Relaxed structures: Pb4TeSe3

In Pb4TeSe3, one Pb atom in 16 (next to 4 Se and 2 Te) was replaced by Al or Bi. All runs used one cell of 32 atoms, in which the atoms and the lattice relaxed.

Al substituting for Pb (next to 4 Se and 2 Te) in Pb4TeSe3 (Pm-3m), 1 in 16, spin-polarized, relaxed in PBEsol (VASP):
{"group": "Fmm2", "cell": {"a": 12.269, "b": 17.485, "c": 17.68}, "sites": [["Al", "4a", 0, 0, 0.0473], ["Pb", "4a", 0, 0, 0.2583], ["Pb", "4a", 0, 0, 0.5055], ["Pb", "4a", 0, 0, 0.7522], ["Pb", "8c", 0, 0.2482, 0.998], ["Pb", "8c", 0, 0.2488, 0.7588], ["Pb", "16e", 0.2466, 0.1218, 0.6221], ["Pb", "16e", 0.2477, 0.128, 0.8725], ["Se", "8b", 0.25, 0.25, 0.4966], ["Se", "8c", 0, 0.1168, 0.1208], ["Se", "8c", 0, 0.1234, 0.6188], ["Se", "8c", 0, 0.1262, 0.3757], ["Se", "8c", 0, 0.1284, 0.8685], ["Se", "8d", 0.25, 0, 0.7467], ["Te", "8b", 0.25, 0.25, 0.2427], ["Te", "8d", 0.2078, 0, 0.993]]}

Bi substituting for Pb (next to 4 Se and 2 Te) in Pb4TeSe3 (Pm-3m), 1 in 16, relaxed in PBEsol (VASP):
32
Lattice="-6.1981 6.1981 -6.1899 -6.196 -6.1968 6.1891 6.1968 6.196 6.1891" pbc="T T T"
Pb -6.215 3.093 -3.072
Se -3.109 3.1 -3.085
Pb -3.101 6.206 -3.072
Se -9.372 0.004 0.01
Pb -6.228 0.015 0.009
Se -3.035 0.003 0.01
Bi -0.025 0.017 0.009
Se -0.012 3.027 0.01
Se -6.209 3.105 0.01
Pb -3.125 3.117 0.013
Se -3.113 6.2 0.01
Pb -0.023 6.22 0.009
Se -0.013 9.364 0.01
Pb -6.214 -3.089 3.094
Se -3.108 -3.097 3.105
Te -6.204 -0.001 3.103
Pb -3.115 0.009 3.119
Te -0.007 -0.001 3.07
Pb -6.214 3.092 3.095
Se -3.109 3.1 3.104
Pb -0.017 3.107 3.119
Se 3.088 3.099 3.105
Pb -3.101 6.206 3.095
Te -0.008 6.196 3.103
Pb 3.081 6.205 3.094
Pb -3.106 -3.082 6.202
Se -3.104 0.003 6.199
Pb -0.023 0.014 6.198
Pb -3.109 3.101 6.202
Se -0.011 3.096 6.199
Pb 3.074 3.098 6.202
Te -0.007 -0.002 9.325
